Orthorhombic SiGeO2S2 from first principles

SiGeO2S2 was derived from PbGeO2S2 (Cmmm; itself made from GeO2 by substitution) by replacing Pb by Si.

Method
Structure relaxed by PBE in the program VASP. Relaxed separately: the machine-learned potential MACE-MPA-0.

Computing times, on virtual CPUs of a shared server
Method | k-points | One run
PBE (VASP) | 7×7×9 | 2.3 min on 1 CPU
MACE-MPA-0 | n/a | under 1 s on 1 CPU
One run is the wall time to compute the 6-atom cell from scratch, at fixed geometry with those k-points, plus any analysis of its bands, orbitals and charges, which differs between methods.

The cell's proportions changed by 24% as it relaxed. A machine-learned potential finds that this structure, once disturbed, distorts and gains at least 310 meV per atom. The density of states is a broadened average over interpolated bands, and can be 20% or more from the value at the Fermi level itself. The formation energy's elemental references include the S8 molecule.

Structure
The crystal is orthorhombic (Cmmm). Its primitive cell in fractional coordinates:
a, b, c = 5.214, 5.214, 3.04 Å; α, β, γ = 90°, 90°, 101.17°
O 0.8286 0.8286 0.5
O 0.1714 0.1714 0.5
S 0.2964 0.7036 0
S 0.7036 0.2964 0
Ge 0.5 0.5 0.5
Si 0 0 0

Properties
Property | PBE | MACE-MPA-0
Formation energy (eV/atom) | −0.773 | −0.981
Volume per atom (Å³) | 13.52 | 13.52
Bulk modulus (GPa) | n/a | 92
Density of states at E_F (states/eV per atom) | 0.10 | n/a

It has no band gap in PBE, and the states at the Fermi level are mainly S p.

Stability
At 0 K, MACE-MPA-0 finds it unstable, with imaginary vibration at the zone centre (down to 82i cm⁻¹).